Relaxed structures: Nb3HfO8

A uniaxial stress strained Nb3HfO8 along [100]. Positive strain is tensile. Indices refer to the conventional cell of the ordered crystal (Pmmm). On the tetragonal axes of the simpler crystal in which Hf and Nb aren't told apart, [100] is of the type <001>. The atoms and the rest of the lattice relaxed, so that the only stress is the imposed one.

Nb3HfO8 (Pmmm), -2% uniaxial strain along [100], relaxed in r2SCAN (VASP):
{"group": "Pmmm", "cell": {"a": 2.96, "b": 6.906, "c": 6.99}, "sites": [["Hf", "1f", 0.5, 0.5, 0], ["Nb", "1a", 0, 0, 0], ["Nb", "1d", 0.5, 0, 0.5], ["Nb", "1g", 0, 0.5, 0.5], ["O", "2m", 0, 0.2955, 0], ["O", "2n", 0, 0.2109, 0.5], ["O", "2s", 0.5, 0, 0.2109], ["O", "2t", 0.5, 0.5, 0.2955]]}

Nb3HfO8 (Pmmm), -2% uniaxial strain along [100], relaxed in PBEsol (VASP):
{"group": "Pmmm", "cell": {"a": 2.943, "b": 6.894, "c": 6.971}, "sites": [["Hf", "1f", 0.5, 0.5, 0], ["Nb", "1a", 0, 0, 0], ["Nb", "1d", 0.5, 0, 0.5], ["Nb", "1g", 0, 0.5, 0.5], ["O", "2m", 0, 0.2949, 0], ["O", "2n", 0, 0.2103, 0.5], ["O", "2s", 0.5, 0, 0.2097], ["O", "2t", 0.5, 0.5, 0.2966]]}

Nb3HfO8 (Pmmm), -1% uniaxial strain along [100], relaxed in r2SCAN (VASP):
{"group": "Pmmm", "cell": {"a": 2.99, "b": 6.886, "c": 6.966}, "sites": [["Hf", "1f", 0.5, 0.5, 0], ["Nb", "1a", 0, 0, 0], ["Nb", "1d", 0.5, 0, 0.5], ["Nb", "1g", 0, 0.5, 0.5], ["O", "2m", 0, 0.2964, 0], ["O", "2n", 0, 0.2099, 0.5], ["O", "2s", 0.5, 0, 0.2096], ["O", "2t", 0.5, 0.5, 0.2966]]}

Nb3HfO8 (Pmmm), -1% uniaxial strain along [100], relaxed in PBEsol (VASP):
{"group": "Pmmm", "cell": {"a": 2.973, "b": 6.873, "c": 6.947}, "sites": [["Hf", "1f", 0.5, 0.5, 0], ["Nb", "1a", 0, 0, 0], ["Nb", "1d", 0.5, 0, 0.5], ["Nb", "1g", 0, 0.5, 0.5], ["O", "2m", 0, 0.2959, 0], ["O", "2n", 0, 0.2093, 0.5], ["O", "2s", 0.5, 0, 0.2087], ["O", "2t", 0.5, 0.5, 0.2978]]}

Nb3HfO8 (Pmmm), +1% uniaxial strain along [100], relaxed in r2SCAN (VASP):
{"group": "Pmmm", "cell": {"a": 3.051, "b": 6.843, "c": 6.915}, "sites": [["Hf", "1f", 0.5, 0.5, 0], ["Nb", "1a", 0, 0, 0], ["Nb", "1d", 0.5, 0, 0.5], ["Nb", "1g", 0, 0.5, 0.5], ["O", "2m", 0, 0.2982, 0], ["O", "2n", 0, 0.2078, 0.5], ["O", "2s", 0.5, 0, 0.2071], ["O", "2t", 0.5, 0.5, 0.2989]]}

Nb3HfO8 (Pmmm), +1% uniaxial strain along [100], relaxed in PBEsol (VASP):
{"group": "Pmmm", "cell": {"a": 3.034, "b": 6.83, "c": 6.895}, "sites": [["Hf", "1f", 0.5, 0.5, 0], ["Nb", "1a", 0, 0, 0], ["Nb", "1d", 0.5, 0, 0.5], ["Nb", "1g", 0, 0.5, 0.5], ["O", "2m", 0, 0.2979, 0], ["O", "2n", 0, 0.2071, 0.5], ["O", "2s", 0.5, 0, 0.2063], ["O", "2t", 0.5, 0.5, 0.3004]]}

Nb3HfO8 (Pmmm), +2% uniaxial strain along [100], relaxed in r2SCAN (VASP):
{"group": "Pmmm", "cell": {"a": 3.081, "b": 6.822, "c": 6.889}, "sites": [["Hf", "1f", 0.5, 0.5, 0], ["Nb", "1a", 0, 0, 0], ["Nb", "1d", 0.5, 0, 0.5], ["Nb", "1g", 0, 0.5, 0.5], ["O", "2m", 0, 0.2991, 0], ["O", "2n", 0, 0.2067, 0.5], ["O", "2s", 0.5, 0, 0.206], ["O", "2t", 0.5, 0.5, 0.3002]]}

Nb3HfO8 (Pmmm), +2% uniaxial strain along [100], relaxed in PBEsol (VASP):
{"group": "Pmmm", "cell": {"a": 3.064, "b": 6.808, "c": 6.869}, "sites": [["Hf", "1f", 0.5, 0.5, 0], ["Nb", "1a", 0, 0, 0], ["Nb", "1d", 0.5, 0, 0.5], ["Nb", "1g", 0, 0.5, 0.5], ["O", "2m", 0, 0.2989, 0], ["O", "2n", 0, 0.2059, 0.5], ["O", "2s", 0.5, 0, 0.2049], ["O", "2t", 0.5, 0.5, 0.3016]]}

Nb3HfO8 (Pmmm), +2% uniaxial strain along [100], other dimensions held, relaxed in r2SCAN (VASP):
{"group": "Pmmm", "cell": {"a": 3.081, "b": 6.865, "c": 6.94}, "sites": [["Hf", "1f", 0.5, 0.5, 0], ["Nb", "1a", 0, 0, 0], ["Nb", "1d", 0.5, 0, 0.5], ["Nb", "1g", 0, 0.5, 0.5], ["O", "2m", 0, 0.2991, 0], ["O", "2n", 0, 0.2071, 0.5], ["O", "2s", 0.5, 0, 0.2063], ["O", "2t", 0.5, 0.5, 0.3]]}

Nb3HfO8 (Pmmm), +2% uniaxial strain along [100], other dimensions held, relaxed in PBEsol (VASP):
{"group": "Pmmm", "cell": {"a": 3.064, "b": 6.852, "c": 6.922}, "sites": [["Hf", "1f", 0.5, 0.5, 0], ["Nb", "1a", 0, 0, 0], ["Nb", "1d", 0.5, 0, 0.5], ["Nb", "1g", 0, 0.5, 0.5], ["O", "2m", 0, 0.2989, 0], ["O", "2n", 0, 0.2063, 0.5], ["O", "2s", 0.5, 0, 0.2053], ["O", "2t", 0.5, 0.5, 0.3015]]}
